Relaxed structures from a DFT study of C on Al's site in AlP (F-43m)

They can include metastable forms and reference structures, such as a clean host or a free molecule. Learned potentials proposed many of the starting structures, and made any amorphous part.

A periodic cell (Al26CP27, charge +1), relaxed in r2SCAN with forces of up to 0.16 eV/Å left:
54
Lattice="-8.2175 0 8.2175 0 8.2175 8.2175 -8.2175 8.2175 0" pbc="T T T"
Al -2.696 2.699 0.042
Al -5.518 5.518 0.045
C -8.215 8.21 0.004
Al -2.699 0.047 2.7
Al -5.472 2.74 2.746
Al -0.044 2.7 2.699
Al -8.173 5.516 2.701
Al -2.742 5.471 2.747
Al -5.516 8.174 2.701
P -4.107 4.109 4.109
P -6.845 6.85 4.123
P -9.582 9.588 4.123
Al -5.517 0.046 5.518
Al -8.176 2.699 5.521
Al -2.743 2.742 5.474
Al -10.958 5.481 5.478
Al -5.471 5.471 5.474
Al -0.041 5.516 5.516
Al -8.214 8.215 5.492
Al -2.701 8.178 5.516
Al -5.479 10.959 5.481
P -6.851 4.123 6.849
P -9.587 6.849 6.848
P -4.119 6.853 6.846
P -6.846 9.591 6.848
P -9.585 12.315 6.849
P -12.312 9.587 6.853
Al -5.519 2.699 8.172
Al -8.217 5.489 8.218
Al -2.701 5.516 8.174
Al -10.943 8.214 8.221
Al -5.489 8.216 8.216
Al -8.217 10.943 8.219
P -15.275 9.385 9.377
P -9.385 15.276 9.382
P -9.586 4.122 9.585
P -12.313 6.849 9.59
P -6.847 6.85 9.587
P -9.588 9.59 9.589
P -4.12 9.589 9.581
P -12.324 12.332 9.58
P -6.847 12.313 9.588
Al -8.219 8.215 10.946
Al -5.477 5.481 10.958
Al -10.955 10.96 10.954
P -9.588 6.852 12.316
P -12.328 9.586 12.324
P -6.854 9.588 12.315
P -15.071 12.332 12.329
P -9.579 12.335 12.322
P -12.325 15.079 12.326
P -12.331 12.335 15.075
P -9.376 9.379 15.278
P -15.27 15.278 15.269

A periodic cell (Al26CP27, charge -1), relaxed in r2SCAN with forces of up to 0.14 eV/Å left:
54
Lattice="-8.2175 0 8.2175 0 8.2175 8.2175 -8.2175 8.2175 0" pbc="T T T"
Al -2.667 2.683 0.023
Al -5.479 2.759 2.742
P -4.1 4.128 4.114
P -6.849 6.858 4.108
P -9.592 9.597 4.11
Al -5.471 5.493 5.486
Al -8.216 8.231 5.477
Al -10.944 10.973 5.493
Al -8.196 2.684 5.552
Al -2.664 8.211 5.555
P -9.584 6.855 6.848
P -12.325 9.596 6.847
P -6.837 4.124 6.858
P -4.101 6.859 6.868
P -6.839 9.601 6.852
P -9.574 12.359 6.864
C -8.2 0.024 8.224
Al -8.209 5.489 8.226
Al -10.953 8.23 8.218
Al -5.468 8.233 8.234
Al -13.75 10.903 8.225
Al -8.207 10.978 8.226
Al -10.898 13.767 8.267
P -15.25 9.447 9.399
P -9.448 15.27 9.447
P -9.579 4.126 9.598
P -12.327 6.86 9.584
P -6.834 6.854 9.602
P -9.58 9.603 9.594
P -4.099 9.597 9.61
P -12.329 12.319 9.584
P -6.846 12.367 9.589
Al -13.753 8.225 10.898
Al -16.431 10.902 10.901
Al -8.255 13.768 10.91
Al -10.906 16.4 10.917
Al -10.948 5.498 10.964
Al -8.202 8.232 10.968
Al -10.96 10.965 10.977
Al -13.679 13.682 10.976
P -9.566 6.859 12.338
P -12.315 9.569 12.34
P -6.827 9.595 12.34
P -15.073 12.318 12.323
P -9.566 12.315 12.348
P -12.318 15.069 12.332
Al -13.677 10.968 13.693
Al -10.959 13.683 13.694
Al -13.732 16.398 13.748
Al -16.387 13.764 13.758
P -12.303 12.315 15.088
P -15.195 15.261 15.203
P -9.384 9.436 15.272
Al -13.739 13.766 16.399

A periodic cell (Al26CP27, charge -3), relaxed in r2SCAN with forces of up to 0.12 eV/Å left:
54
Lattice="-8.2175 0 8.2175 0 8.2175 8.2175 -8.2175 8.2175 0" pbc="T T T"
C -7.678 7.687 0.527
Al -8.204 10.822 2.622
Al -8.227 5.527 2.702
Al -5.518 8.206 2.694
P -4.095 4.105 4.124
P -6.834 6.835 4.133
P -9.611 9.558 4.077
Al -5.456 5.48 5.516
Al -8.223 8.214 5.461
Al -10.937 10.941 5.494
P -6.853 4.096 6.84
P -9.604 6.842 6.83
P -12.351 9.565 6.825
P -6.852 9.596 6.84
P -4.075 6.87 6.863
P -9.579 12.366 6.866
Al -13.721 5.518 8.214
Al -8.225 5.46 8.208
Al -10.971 8.215 8.211
Al -5.459 8.229 8.224
Al -13.808 10.826 8.233
Al -8.211 10.978 8.225
Al -10.854 13.831 8.317
P -15.214 9.277 9.431
P -9.264 15.242 9.444
P -12.364 12.321 9.532
P -9.594 4.097 9.58
P -12.294 6.832 9.602
P -6.861 6.856 9.578
P -9.595 9.597 9.585
P -4.079 9.598 9.579
P -6.825 12.321 9.611
Al -10.874 16.324 10.82
Al -10.999 10.981 10.944
Al -10.917 5.476 10.983
Al -8.211 8.231 10.98
Al -5.466 10.925 10.97
Al -13.702 13.674 10.953
P -12.347 9.581 12.304
P -15.121 12.321 12.295
P -9.605 12.35 12.296
P -12.371 15.097 12.289
P -9.573 6.872 12.364
P -6.858 9.602 12.36
Al -11.007 13.703 13.645
Al -10.913 8.309 13.745
Al -8.307 10.941 13.722
Al -13.708 10.978 13.656
Al -16.35 13.824 13.806
Al -13.825 16.337 13.783
P -12.352 12.347 15.047
P -9.529 9.572 15.128
P -15.191 15.231 15.388
Al -10.933 10.937 16.349

A periodic cell (Al26CP27, charge -2, net moment 1 μB), relaxed in r2SCAN with forces of up to 0.20 eV/Å left:
54
Lattice="-8.2175 0 8.2175 0 8.2175 8.2175 -8.2175 8.2175 0" pbc="T T T"
Al -5.484 5.495 0.031
C -7.675 7.668 0.534
Al -8.221 10.838 2.63
Al -8.19 5.499 2.727
Al -5.498 8.187 2.719
Al -5.453 2.708 2.764
P -4.088 4.109 4.127
P -6.822 6.827 4.145
P -9.603 9.562 4.09
Al -5.45 5.468 5.523
Al -8.216 8.21 5.467
Al -10.942 10.945 5.492
P -6.868 4.094 6.837
P -9.601 6.846 6.832
P -12.34 9.566 6.837
P -6.856 9.596 6.843
P -4.072 6.87 6.854
P -9.579 12.352 6.861
Al -8.226 5.466 8.209
Al -10.964 8.21 8.22
Al -5.461 8.226 8.213
Al -13.803 10.843 8.213
Al -8.209 10.975 8.228
Al -10.863 13.805 8.28
P -15.199 9.266 9.446
P -12.367 12.326 9.538
P -9.259 15.205 9.477
P -9.597 4.091 9.568
P -12.287 6.828 9.614
P -6.864 6.866 9.571
P -9.591 9.596 9.583
P -4.089 9.598 9.573
P -6.816 12.305 9.619
Al -10.882 16.369 10.838
Al -5.495 5.469 10.944
Al -10.992 10.981 10.931
Al -10.909 5.468 10.984
Al -8.221 8.225 10.977
P -12.359 9.603 12.291
P -6.863 9.601 12.348
P -15.117 12.324 12.293
P -9.62 12.366 12.285
P -12.371 15.104 12.287
P -9.582 6.871 12.367
Al -11.004 13.72 13.649
Al -10.93 8.318 13.726
Al -13.72 10.977 13.662
Al -8.312 10.954 13.698
Al -16.381 13.802 13.795
Al -13.809 16.378 13.774
P -12.365 12.363 15.033
P -9.559 9.6 15.095
P -15.164 15.201 15.394
Al -10.955 10.951 16.342

A periodic cell (Al26CP27, charge -1), relaxed in r2SCAN:
54
Lattice="-8.2175 0 8.2175 0 8.2175 8.2175 -8.2175 8.2175 0" pbc="T T T"
Al -2.638 2.639 0.035
Al -2.773 5.467 2.695
Al -10.857 8.224 2.666
P -4.13 4.108 4.09
P -6.852 6.88 4.073
P -9.56 9.611 4.089
Al -2.77 2.705 5.448
Al -5.526 5.468 5.446
Al -10.939 5.471 5.495
Al -0.065 5.484 5.474
Al -8.216 8.224 5.467
Al -2.723 8.175 5.495
Al -8.184 2.637 5.581
Al -13.769 8.225 5.579
P -4.154 6.829 6.813
P -6.844 9.599 6.845
P -9.628 12.294 6.808
P -6.833 4.098 6.872
P -9.573 6.861 6.863
P -12.345 9.61 6.876
C -0.541 7.641 7.678
Al -8.208 5.47 8.228
Al -2.746 5.483 8.153
Al -10.968 8.224 8.22
Al -5.482 8.205 8.204
Al -8.24 10.958 8.197
Al -5.565 13.776 8.216
Al -13.693 10.97 8.323
P -9.495 15.174 9.242
P -9.563 4.099 9.604
P -12.361 6.88 9.586
P -6.835 6.851 9.601
P -15.081 9.614 9.572
P -9.591 9.598 9.593
P -4.111 9.57 9.586
P -6.864 12.319 9.572
P -12.278 12.38 9.626
Al -13.716 8.324 10.937
Al -5.487 10.948 10.948
Al -8.223 13.776 10.869
Al -8.232 8.205 10.955
Al -16.329 10.971 10.961
Al -10.935 10.979 10.992
Al -13.658 13.727 10.996
P -9.622 6.829 12.283
P -6.85 9.571 12.325
P -12.284 9.605 12.371
P -9.535 12.328 12.356
P -15.026 12.382 12.378
P -12.29 15.109 12.365
Al -13.661 10.98 13.72
P -12.295 12.331 15.118
P -9.445 9.257 15.211
P -15.41 15.173 15.161

A periodic cell (Al63CP64, charge +1), relaxed in r2SCAN:
128
Lattice="-10.9567 0 10.9567 0 10.9567 10.9567 -10.9567 10.9567 0" pbc="T T T"
Al -2.684 2.684 0.04
Al -8.271 8.27 0.04
Al -2.685 0.041 2.684
Al -5.483 2.743 2.744
Al -0.04 2.684 2.684
Al -8.212 5.471 2.745
Al -2.744 5.481 2.745
Al -5.473 8.21 2.745
Al -10.918 8.27 2.686
Al -8.271 10.918 2.686
P -4.109 4.108 4.109
P -6.848 6.846 4.11
P -9.586 9.587 4.116
P -12.324 12.326 4.118
Al -8.213 2.743 5.474
Al -2.744 2.743 5.483
Al -5.479 5.476 5.478
Al -8.212 8.21 5.484
Al -2.745 8.21 5.474
Al -10.955 10.955 5.489
Al -8.221 13.693 5.47
P -6.848 4.108 6.848
P -9.591 6.845 6.846
P -4.11 6.846 6.847
P -12.328 9.586 6.848
P -6.845 9.591 6.845
P -15.069 12.322 6.845
P -9.585 12.328 6.849
P -12.322 15.069 6.845
Al -5.474 2.743 8.213
Al -8.212 5.481 8.213
Al -2.744 5.472 8.213
Al -10.956 8.217 8.218
Al -5.483 8.21 8.212
Al -13.696 10.956 8.218
Al -8.218 10.955 8.218
Al -10.958 13.695 8.218
Al -8.222 16.444 8.221
Al -8.272 0.041 8.272
Al -10.917 2.684 8.272
Al -0.041 8.27 8.271
Al -2.686 10.918 8.271
P -9.589 4.117 9.588
P -12.329 6.849 9.585
P -6.846 6.845 9.591
P -15.066 9.586 9.586
P -9.587 9.587 9.587
P -4.117 9.588 9.586
P -17.796 12.325 9.59
P -12.327 12.327 9.587
P -6.849 12.329 9.584
P -15.069 15.069 9.591
P -9.585 15.065 9.585
P -12.326 17.796 9.587
Al -8.273 2.684 10.916
Al -2.686 8.271 10.916
Al -10.957 5.489 10.957
Al -13.696 8.217 10.958
Al -8.218 8.217 10.956
Al -16.424 10.955 10.959
Al -10.957 10.956 10.957
Al -5.49 10.956 10.955
Al -13.696 13.695 10.956
Al -8.218 13.695 10.958
Al -16.436 16.435 10.962
Al -10.956 16.424 10.957
C -10.956 21.91 10.957
P -20.756 12.115 12.114
P -12.116 20.756 12.115
P -12.326 4.117 12.325
P -15.068 6.845 12.323
P -9.585 6.849 12.328
P -17.797 9.587 12.328
P -12.327 9.587 12.326
P -6.848 9.586 12.328
P -15.065 12.329 12.329
P -9.587 12.327 12.326
P -4.118 12.326 12.324
P -17.844 15.027 12.315
P -12.328 15.065 12.328
P -6.844 15.068 12.322
P -15.026 17.845 12.315
P -9.587 17.796 12.327
Al -10.957 8.217 13.696
Al -13.696 10.955 13.696
Al -8.218 10.956 13.695
Al -16.444 13.694 13.692
Al -10.956 13.695 13.695
Al -19.177 16.425 13.693
Al -13.693 16.444 13.692
Al -16.425 19.178 13.693
P -17.844 12.318 15.027
P -20.555 15.027 15.026
P -12.317 17.845 15.026
P -15.026 20.556 15.025
P -12.323 6.845 15.068
P -15.068 9.591 15.069
P -9.586 9.586 15.066
P -12.329 12.329 15.064
P -6.845 12.322 15.069
P -15.065 15.066 15.064
P -9.592 15.068 15.069
P -17.806 17.808 15.064
Al -16.435 10.959 16.435
Al -10.959 10.956 16.424
Al -13.693 13.693 16.443
Al -21.908 16.435 16.435
Al -16.436 16.436 16.435
Al -10.962 16.435 16.436
Al -19.177 19.178 16.445
Al -13.694 19.178 16.426
Al -16.435 21.906 16.435
P -12.328 9.588 17.796
P -15.027 12.317 17.843
P -9.59 12.326 17.795
P -12.316 15.027 17.844
P -17.806 15.066 17.806
P -20.555 17.845 17.845
P -15.065 17.807 17.805
P -17.845 20.556 17.845
Al -16.427 13.693 19.177
Al -13.694 16.426 19.177
Al -16.445 19.178 19.177
P -15.027 15.027 20.554
P -17.845 17.845 20.554
P -12.114 12.114 20.757
P -20.755 20.756 20.755
Al -16.435 16.435 21.908

A periodic cell (Al63CP64, charge -1), relaxed in r2SCAN:
128
Lattice="-10.9567 0 10.9567 0 10.9567 10.9567 -10.9567 10.9567 0" pbc="T T T"
Al -2.658 2.659 0.013
Al -0.006 2.662 2.66
Al -8.307 10.955 2.65
P -4.11 4.112 4.108
P -6.852 6.854 4.105
P -9.597 9.588 4.099
P -12.336 12.326 4.101
Al -2.739 2.736 5.477
Al -5.481 5.482 5.478
Al -8.226 8.225 5.473
Al -10.965 10.959 5.465
Al -5.477 10.957 5.48
P -6.85 4.112 6.848
P -9.592 6.849 6.847
P -4.108 6.853 6.849
P -12.329 9.584 6.842
P -15.068 12.323 6.846
P -9.589 12.326 6.841
P -6.851 9.591 6.852
P -12.325 15.068 6.85
Al -8.22 5.479 8.221
Al -10.963 8.215 8.218
Al -5.472 8.223 8.227
Al -13.699 10.952 8.215
Al -8.22 10.962 8.22
Al -16.437 13.693 8.219
Al -10.955 13.695 8.217
Al -13.688 16.447 8.226
Al -10.945 2.659 8.301
Al -2.65 10.945 8.31
P -9.586 4.112 9.588
P -12.333 6.838 9.582
P -6.846 6.848 9.593
P -15.071 9.584 9.585
P -9.587 9.584 9.587
P -4.105 9.588 9.6
P -17.812 12.326 9.579
P -12.327 12.324 9.587
P -6.842 12.328 9.588
P -15.063 15.068 9.589
P -9.59 15.068 9.59
P -12.322 17.824 9.594
C -10.958 0.018 10.959
Al -8.297 2.663 10.951
Al -10.957 5.473 10.958
Al -13.697 8.214 10.952
Al -8.218 8.214 10.964
Al -16.447 10.959 10.95
Al -10.957 10.953 10.958
Al -5.47 10.959 10.966
Al -13.697 13.695 10.959
Al -8.218 13.695 10.956
Al -16.436 16.428 10.969
Al -10.956 16.452 10.959
Al -13.628 19.251 10.984
P -20.735 12.172 12.134
P -12.19 20.725 12.181
P -12.326 4.111 12.329
P -15.068 6.848 12.323
P -9.582 6.837 12.334
P -17.816 9.588 12.317
P -12.327 9.584 12.329
P -6.843 9.582 12.332
P -15.072 12.326 12.326
P -9.587 12.324 12.328
P -4.103 12.323 12.337
P -17.837 15.026 12.309
P -12.325 15.068 12.325
P -6.849 15.067 12.325
P -15.039 17.823 12.316
P -9.592 17.83 12.323
Al -10.987 19.253 13.625
Al -13.639 21.887 13.638
Al -13.694 5.479 13.695
Al -16.443 8.225 13.688
Al -10.951 8.214 13.698
Al -13.695 10.961 13.695
Al -8.215 10.952 13.701
Al -16.454 13.689 13.695
Al -10.958 13.695 13.697
Al -5.477 13.692 13.696
Al -19.173 16.406 13.699
Al -13.697 16.439 13.697
Al -8.227 16.446 13.686
Al -16.421 19.165 13.7
P -17.843 12.3 15.028
P -20.564 15.026 15.034
P -12.316 17.824 15.04
P -15.048 20.547 15.049
P -12.322 6.848 15.07
P -15.063 9.589 15.064
P -9.583 9.582 15.073
P -12.327 12.329 15.072
P -6.845 12.322 15.07
P -15.063 15.051 15.066
P -9.589 15.068 15.065
P -17.803 17.792 15.067
Al -13.687 8.223 16.444
Al -10.949 10.96 16.445
Al -19.176 13.689 16.416
Al -8.22 13.691 16.438
Al -21.902 16.429 16.436
Al -16.434 16.419 16.437
Al -10.967 16.428 16.439
Al -19.171 19.164 16.45
Al -13.699 19.167 16.423
Al -16.435 21.893 16.437
Al -13.695 13.689 16.458
P -12.314 9.588 17.812
P -15.025 12.298 17.848
P -9.578 12.323 17.813
P -12.306 15.023 17.843
P -17.806 15.051 17.807
P -20.555 17.824 17.834
P -15.064 17.793 17.806
P -17.823 20.546 17.823
Al -16.414 13.689 19.177
Al -19.174 16.439 19.174
Al -13.697 16.406 19.175
Al -16.447 19.166 19.172
Al -21.887 19.251 19.247
Al -19.232 21.887 19.233
P -15.029 15.023 20.566
P -17.831 17.824 20.554
P -12.137 12.165 20.736
P -20.69 20.727 20.684
Al -16.433 16.428 21.904
Al -19.246 19.252 21.884

A periodic cell (Al63CP64, net moment 1 μB), relaxed in r2SCAN:
128
Lattice="-10.9567 0 10.9567 0 10.9567 10.9567 -10.9567 10.9567 0" pbc="T T T"
Al -2.672 2.671 0.027
Al -8.283 8.284 0
Al -2.682 -0.001 2.681
Al -5.479 2.738 2.741
Al -0.022 2.672 2.674
Al -2.741 5.478 2.742
Al -5.48 8.217 2.737
Al -10.958 8.284 2.674
Al -8.287 10.936 2.669
P -4.11 4.109 4.109
P -6.85 6.85 4.107
P -9.594 9.587 4.105
P -12.33 12.322 4.107
Al -8.215 2.739 5.477
Al -2.74 2.738 5.479
Al -5.479 5.479 5.478
Al -8.219 8.217 5.476
Al -2.738 8.216 5.48
Al -10.96 10.955 5.479
Al -8.22 13.689 5.467
P -6.847 4.109 6.847
P -9.59 6.845 6.844
P -4.108 6.849 6.849
P -12.329 9.583 6.846
P -6.846 9.588 6.846
P -15.069 12.323 6.844
P -9.588 12.325 6.847
P -12.325 15.068 6.847
Al -5.477 2.738 8.216
Al -8.215 5.479 8.215
Al -2.737 5.482 8.22
Al -10.958 8.215 8.216
Al -5.477 8.216 8.219
Al -13.698 10.954 8.216
Al -8.218 10.954 8.218
Al -10.957 13.695 8.218
Al -5.465 13.688 8.222
Al -8.275 0.001 8.275
Al -10.93 2.671 8.284
Al 0 8.283 8.282
Al -2.669 10.931 8.289
P -9.586 4.113 9.588
P -12.328 6.845 9.585
P -6.844 6.844 9.591
P -15.067 9.583 9.584
P -9.588 9.584 9.588
P -4.108 9.586 9.594
P -17.805 12.322 9.584
P -12.327 12.325 9.586
P -6.848 12.325 9.588
P -15.067 15.069 9.589
P -9.587 15.067 9.587
P -12.323 17.814 9.591
Al -8.282 2.673 10.935
C -10.956 0.018 10.953
Al -10.956 5.48 10.957
Al -13.697 8.215 10.956
Al -8.216 8.214 10.958
Al -2.676 8.283 10.957
Al -16.434 10.955 10.954
Al -10.957 10.955 10.957
Al -5.48 10.954 10.96
Al -13.696 13.696 10.956
Al -8.218 13.695 10.958
Al -16.435 16.43 10.966
Al -10.957 16.436 10.957
P -20.746 12.143 12.121
P -12.15 20.746 12.144
P -12.325 4.112 12.327
P -15.069 6.845 12.323
P -9.585 6.845 12.329
P -17.807 9.587 12.32
P -12.326 9.584 12.326
P -6.846 9.582 12.329
P -15.066 12.325 12.326
P -9.586 12.324 12.327
P -4.109 12.321 12.33
P -17.839 15.026 12.313
P -12.327 15.067 12.327
P -6.847 15.068 12.324
P -15.034 17.832 12.318
P -9.591 17.815 12.322
Al -10.955 8.214 13.698
Al -13.695 10.954 13.696
Al -8.216 10.953 13.698
Al -16.447 13.689 13.693
Al -10.956 13.695 13.696
Al -19.177 16.415 13.693
Al -13.696 16.44 13.697
Al -8.221 16.439 13.693
Al -16.425 19.169 13.697
P -17.842 12.31 15.028
P -20.558 15.025 15.031
P -12.317 17.832 15.034
P -15.038 20.548 15.038
P -12.323 6.844 15.069
P -15.067 9.588 15.067
P -9.584 9.583 15.068
P -12.326 12.325 15.066
P -6.844 12.322 15.069
P -15.065 15.057 15.067
P -9.589 15.069 15.066
P -17.808 17.797 15.063
Al -16.434 10.959 16.436
Al -10.954 10.954 16.434
Al -13.692 13.688 16.449
Al -21.905 16.43 16.435
Al -16.435 16.429 16.436
Al -10.965 16.43 16.436
Al -19.174 19.17 16.446
Al -13.697 19.169 16.425
Al -16.435 21.898 16.436
P -12.32 9.586 17.806
P -15.026 12.308 17.845
P -9.583 12.322 17.804
P -12.311 15.024 17.842
P -17.804 15.057 17.806
P -20.553 17.832 17.837
P -15.062 17.797 17.808
P -17.833 20.549 17.833
Al -19.174 16.44 19.175
Al -13.692 16.415 19.179
Al -16.445 19.17 19.174
P -15.028 15.023 20.559
P -17.837 17.833 20.554
P -12.121 12.137 20.749
P -20.726 20.749 20.722
Al -16.434 16.43 21.905

A periodic cell (Al26CP27, charge +1), relaxed in HSE06:
54
Lattice="-8.2175 0 8.2175 0 8.2175 8.2175 -8.2175 8.2175 0" pbc="T T T"
Al -2.693 2.694 0.042
Al -5.514 5.516 0.033
Al -2.693 0.038 2.694
Al -5.475 2.744 2.741
Al -0.036 2.694 2.694
Al -8.187 5.517 2.703
Al -2.745 5.472 2.743
Al -5.517 8.189 2.701
P -4.108 4.108 4.111
P -6.845 6.852 4.114
P -9.581 9.586 4.118
Al -5.524 0.039 5.525
Al -8.177 2.694 5.524
Al -2.74 2.739 5.477
Al -5.475 5.473 5.473
Al -0.035 5.521 5.52
Al -8.213 8.213 5.491
Al -2.695 8.182 5.522
P -9.592 6.846 6.843
P -4.117 6.851 6.846
P -6.842 9.595 6.842
P -6.849 4.12 6.851
P -12.316 9.587 6.854
P -9.584 12.32 6.851
Al -5.524 2.694 8.181
Al -8.216 5.491 8.218
Al -2.697 5.522 8.182
Al -10.944 8.214 8.222
Al -5.49 8.214 8.216
Al -8.215 10.944 8.219
C -8.217 16.428 8.217
P -15.277 9.378 9.374
P -9.378 15.277 9.38
P -9.583 4.121 9.586
P -6.842 6.845 9.594
P -12.321 6.853 9.59
P -9.592 9.595 9.592
P -4.119 9.586 9.585
P -12.325 12.332 9.571
P -6.85 12.324 9.586
Al -8.219 8.215 10.945
Al -10.961 10.964 10.959
Al -13.687 13.693 10.964
P -9.589 6.85 12.317
P -12.323 9.581 12.33
P -6.85 9.588 12.315
P -15.081 12.333 12.327
P -9.577 12.328 12.328
P -12.328 15.091 12.326
Al -13.694 10.965 13.692
Al -10.964 13.697 13.688
P -12.324 12.328 15.076
P -9.375 9.382 15.279
P -15.271 15.275 15.276

A periodic cell (Al26CP27, charge -1), relaxed in HSE06:
54
Lattice="-8.2175 0 8.2175 0 8.2175 8.2175 -8.2175 8.2175 0" pbc="T T T"
Al -2.663 2.68 0.022
Al -5.477 2.759 2.739
P -4.101 4.123 4.121
P -6.857 6.86 4.104
P -9.591 9.594 4.104
Al -5.472 5.499 5.484
Al -8.217 8.233 5.482
Al -10.936 10.971 5.495
Al -8.196 2.678 5.558
Al -2.658 8.22 5.561
P -9.587 6.855 6.848
P -12.327 9.596 6.842
P -6.837 4.129 6.855
P -4.09 6.853 6.868
P -6.841 9.604 6.858
P -9.576 12.378 6.859
Al -5.537 2.683 8.222
Al -8.209 5.493 8.225
C -16.423 8.231 8.232
Al -10.953 8.234 8.217
Al -5.465 8.229 8.229
Al -8.216 10.984 8.222
Al -10.899 13.767 8.284
P -15.259 9.446 9.389
P -9.454 15.275 9.457
P -9.579 4.129 9.596
P -12.326 6.858 9.58
P -6.834 6.857 9.602
P -9.578 9.602 9.598
P -4.098 9.595 9.605
P -12.336 12.314 9.58
P -6.847 12.367 9.586
Al -8.212 2.684 10.896
Al -13.759 8.226 10.891
Al -8.262 13.767 10.907
Al -10.914 16.396 10.921
Al -10.952 5.494 10.966
Al -8.204 8.229 10.974
Al -10.958 10.968 10.977
Al -13.679 13.683 10.975
P -9.57 6.853 12.345
P -12.314 9.561 12.334
P -6.826 9.598 12.338
P -15.073 12.313 12.32
P -12.319 15.069 12.335
P -9.555 12.311 12.351
Al -13.674 10.964 13.693
Al -10.958 13.679 13.693
Al -13.729 16.398 13.742
Al -16.369 13.769 13.755
P -12.301 12.312 15.095
P -15.192 15.276 15.203
P -9.374 9.433 15.284
Al -13.741 13.768 16.39

A periodic cell (Al26CP27, net moment 1 μB), relaxed in HSE06:
54
Lattice="-8.2175 0 8.2175 0 8.2175 8.2175 -8.2175 8.2175 0" pbc="T T T"
Al -2.681 2.68 0.029
Al -5.481 2.748 2.737
Al -0.022 2.683 2.683
Al -2.742 5.48 2.745
Al -5.537 8.192 2.68
P -4.105 4.11 4.109
P -6.858 6.849 4.111
P -9.595 9.585 4.107
Al -8.188 2.683 5.535
Al -5.472 5.479 5.472
Al -8.221 8.222 5.482
Al -2.681 8.19 5.539
Al -10.95 10.964 5.483
P -6.847 4.123 6.848
P -9.59 6.847 6.843
P -12.324 9.585 6.841
P -6.846 9.594 6.847
P -4.111 6.848 6.858
P -9.58 12.347 6.855
C -8.208 0.018 8.217
Al -5.531 2.685 8.194
Al -8.217 5.486 8.218
Al -10.95 8.222 8.213
Al -5.48 8.222 8.221
Al -8.218 10.958 8.217
Al -10.908 13.754 8.239
P -15.275 9.407 9.369
P -9.424 15.287 9.414
P -9.587 4.12 9.588
P -6.843 6.848 9.589
P -12.321 6.852 9.578
P -9.587 9.593 9.59
P -4.11 9.587 9.596
P -12.335 12.316 9.575
P -6.854 12.343 9.58
Al -8.234 13.755 10.905
Al -10.917 16.416 10.915
Al -8.212 8.22 10.953
Al -10.962 10.957 10.965
Al -13.691 13.683 10.964
P -9.578 6.852 12.325
P -12.325 9.561 12.326
P -6.84 9.586 12.325
P -15.08 12.314 12.322
P -9.569 12.315 12.334
P -12.326 15.065 12.327
Al -13.687 10.955 13.691
Al -10.962 13.681 13.692
Al -16.418 13.757 13.746
Al -13.735 16.42 13.735
P -12.32 12.315 15.086
P -15.236 15.293 15.231
P -9.367 9.394 15.284
Al -13.747 13.758 16.422

A periodic cell (Al26CP27, charge -3), relaxed in HSE06:
54
Lattice="-8.2175 0 8.2175 0 8.2175 8.2175 -8.2175 8.2175 0" pbc="T T T"
C -7.672 7.69 0.528
Al -8.208 10.815 2.622
Al -8.231 5.532 2.697
Al -5.523 8.206 2.694
P -4.09 4.11 4.124
P -6.833 6.83 4.136
P -9.619 9.555 4.077
Al -5.457 5.474 5.524
Al -8.223 8.216 5.461
Al -10.936 10.941 5.499
P -6.866 4.087 6.837
P -9.604 6.833 6.825
P -4.055 6.869 6.848
P -12.35 9.56 6.825
P -6.846 9.596 6.843
P -9.582 12.379 6.864
Al -13.726 5.522 8.212
Al -8.222 5.461 8.214
Al -10.965 8.213 8.213
Al -5.445 8.222 8.219
Al -13.807 10.825 8.229
Al -8.214 10.982 8.221
Al -10.857 13.833 8.327
P -15.21 9.278 9.428
P -9.261 15.249 9.438
P -12.369 12.319 9.532
P -9.597 4.083 9.571
P -12.296 6.832 9.603
P -6.853 6.86 9.583
P -9.592 9.598 9.592
P -4.077 9.601 9.579
P -6.825 12.322 9.611
Al -10.875 16.319 10.815
Al -11.001 10.984 10.948
Al -10.908 5.476 10.978
Al -8.218 8.221 10.99
Al -5.465 10.925 10.973
Al -13.697 13.673 10.961
P -12.355 9.579 12.297
P -15.127 12.317 12.291
P -9.599 12.355 12.292
P -12.372 15.109 12.288
P -9.588 6.872 12.384
P -6.861 9.602 12.36
Al -11.015 13.7 13.638
Al -10.911 8.337 13.747
Al -8.319 10.933 13.717
Al -13.706 10.981 13.653
Al -16.343 13.826 13.805
Al -13.826 16.337 13.781
P -9.518 9.568 15.137
P -12.356 12.349 15.053
P -15.19 15.238 15.387
Al -10.936 10.928 16.337

A periodic cell (Al26CP27, charge -2, net moment 1 μB), relaxed in HSE06:
54
Lattice="-8.2175 0 8.2175 0 8.2175 8.2175 -8.2175 8.2175 0" pbc="T T T"
Al -5.491 5.503 0.026
C -7.672 7.669 0.537
Al -8.224 10.836 2.629
Al -8.195 5.508 2.72
Al -5.502 8.187 2.714
Al -5.457 2.704 2.761
P -4.09 4.104 4.127
P -6.824 6.828 4.144
P -9.602 9.562 4.09
Al -5.45 5.468 5.523
Al -8.216 8.21 5.47
Al -10.939 10.943 5.494
P -6.868 4.086 6.831
P -9.601 6.839 6.832
P -4.067 6.875 6.849
P -12.341 9.566 6.836
P -6.848 9.595 6.843
P -9.577 12.354 6.864
Al -8.224 5.458 8.21
Al -10.962 8.21 8.219
Al -5.457 8.223 8.218
Al -13.803 10.84 8.212
Al -8.206 10.971 8.229
Al -10.862 13.81 8.278
P -15.199 9.268 9.446
P -12.365 12.328 9.529
P -9.261 15.214 9.471
P -9.602 4.085 9.566
P -12.287 6.828 9.612
P -6.861 6.859 9.575
P -9.592 9.596 9.589
P -4.081 9.603 9.569
P -6.817 12.309 9.617
Al -10.881 16.37 10.837
Al -5.489 5.463 10.95
Al -10.997 10.984 10.935
Al -10.909 5.467 10.986
Al -8.217 8.224 10.98
P -12.363 9.596 12.288
P -15.126 12.326 12.292
P -9.614 12.367 12.283
P -12.371 15.11 12.287
P -9.587 6.876 12.372
P -6.868 9.605 12.357
Al -11.007 13.716 13.646
Al -10.926 8.332 13.729
Al -8.327 10.947 13.706
Al -13.718 10.981 13.657
Al -16.382 13.806 13.796
Al -13.81 16.38 13.776
P -12.367 12.364 15.039
P -9.543 9.579 15.11
P -15.17 15.21 15.391
Al -10.947 10.944 16.328
